Relaxed structures: Rh4Ni

In Rh4Ni, a fraction x of the Rh atoms was replaced by Pd. Every composition used one cell of 5 atoms with 4 of these sites, and the atoms and the lattice relaxed.

Rh4Ni (I4/m), relaxed in PBEsol (VASP):
{"group": "I4/m", "cell": {"a": 5.896, "c": 3.721}, "sites": [["Ni", "2a", 0, 0, 0], ["Rh", "8h", 0.1015, 0.7018, 0.5]]}

PdRh3Ni (Cm), relaxed in PBEsol (VASP):
{"group": "Cm", "cell": {"a": 8.36, "b": 3.739, "c": 5.926, "beta": 134.86}, "sites": [["Ni", "2a", 0.002, 0, 0.0013], ["Pd", "2a", 0.2031, 0, 0.6006], ["Rh", "2a", 0.1033, 0.5, 0.8066], ["Rh", "2a", 0.2959, 0.5, 0.3942], ["Rh", "2a", 0.3958, 0, 0.1973]]}

Pd2Rh2Ni (Cm), spin-polarized, relaxed in PBEsol (VASP):
{"group": "Cm", "cell": {"a": 8.428, "b": 3.752, "c": 5.949, "beta": 134.79}, "sites": [["Ni", "2a", 0.4986, 0.5, 0.995], ["Pd", "2a", 0.1028, 0.5, 0.4006], ["Pd", "2a", 0.2975, 0.5, 0.1947], ["Rh", "2a", 0.1993, 0, 0.7996], ["Rh", "2a", 0.4018, 0, 0.6101]]}

Pd4Ni (I4/m), spin-polarized, relaxed in PBEsol (VASP):
{"group": "I4/m", "cell": {"a": 6.027, "c": 3.811}, "sites": [["Ni", "2a", 0, 0, 0], ["Pd", "8h", 0.1021, 0.7032, 0.5]]}
